Computed properties of LiO2Br (Cmcm)

LiO2Br was built from KO2Cl (Cmcm) by replacing K by Li, then replacing Cl by Br.

rev-vdW-DF2: plane-wave DFT (VASP), gave the structure
HSE06+D3(BJ): hybrid DFT (VASP), relaxed for itself
MACE-MPA-0+D3(BJ): machine-learned potential, relaxed for itself

Computing times, on virtual CPUs of a shared AMD EPYC server
Method | k-points | One run
rev-vdW-DF2 (VASP) | 7×7×5 | 2.3 min on 1 CPU
r2SCAN+D3(BJ) (VASP) | 7×7×5 | 3.4 min on 1 CPU
DD-RSH-CAM (VASP) | 4×4×3 | 2 min on 12 CPUs
HSE06+D3(BJ) (VASP) | 4×4×3 | 2.3 min on 16 CPUs
RPA@r2SCAN (VASP) | n/a | 71 min on 16 CPUs
MACE-MPA-0+D3(BJ) | n/a | under 1 s on 1 CPU
One run is the wall time to compute the 8-atom cell from scratch, at fixed geometry with those k-points, plus any analysis of its bands, orbitals and charges, which differs between methods. One run of DD-RSH-CAM (VASP) leaves out the run for its permittivity. Semilocal runs correct the energies, forces and stresses of HSE06+D3(BJ) (VASP) for a coarse k-mesh, and a single run's time leaves them out. The RPA's time for a cell covers about twenty starts of its program, on the primitive cell and several k-meshes, which count as one run.

The formation energy's elemental references include the Br2 molecule. HSE06+D3(BJ) (VASP): In tests on layered crystals, this functional made a layer's own lattice about 1% too small, and put the layers about 3% too close. The HSE06+D3(BJ) k-mesh is coarse, which can put its gap about 0.05 eV off.

The crystal is orthorhombic (Cmcm). Its primitive cell in POSCAR format:
LiO2Br
1.0
2.7187 -3.533 0
2.7187 3.533 0
0 0 6.1446
O Br Li
4 2 2
Direct
0.7992 0.7275 0.75
0.2008 0.2725 0.25
0.7275 0.7992 0.25
0.2725 0.2008 0.75
0.3903 0.6097 0.75
0.6097 0.3903 0.25
0 0 0.5
0 0 0

At 0 K, rev-vdW-DF2 finds no imaginary vibration at the zone centre, though MACE-MPA-0+D3(BJ) finds it unstable, with imaginary vibration in a supercell of 64 atoms (down to 67i cm⁻¹). The RPA's numerical error is about 5 meV per atom in a crystal with a clear gap and 15 in one without, or at times three times that, so it doesn't resolve smaller differences. In RPA@r2SCAN (VASP), at the rev-vdW-DF2 geometry and so with some strain energy, this crystal's formation energy from the elements is −0.757 eV/atom.

Method | Band gap (eV) | Formation energy (eV/atom) | Volume per atom (Å³) | Bulk modulus (GPa)
rev-vdW-DF2 | 1.38 | −0.843 | 14.76 | 31
HSE06+D3(BJ) | 3.37 | −0.751 | 14.25 | n/a
MACE-MPA-0+D3(BJ) | n/a | −0.906 | 14.61 | 29

In rev-vdW-DF2 the gap is indirect; the valence edge is mainly O p and Br p; the conduction edge is mainly Br p and O p. The hybrid DD-RSH-CAM in the program VASP disagrees on the band gap, giving 4.72 eV. SCAN+rVV10 in the program VASP has no result, as its relaxation didn't settle in 14 steps.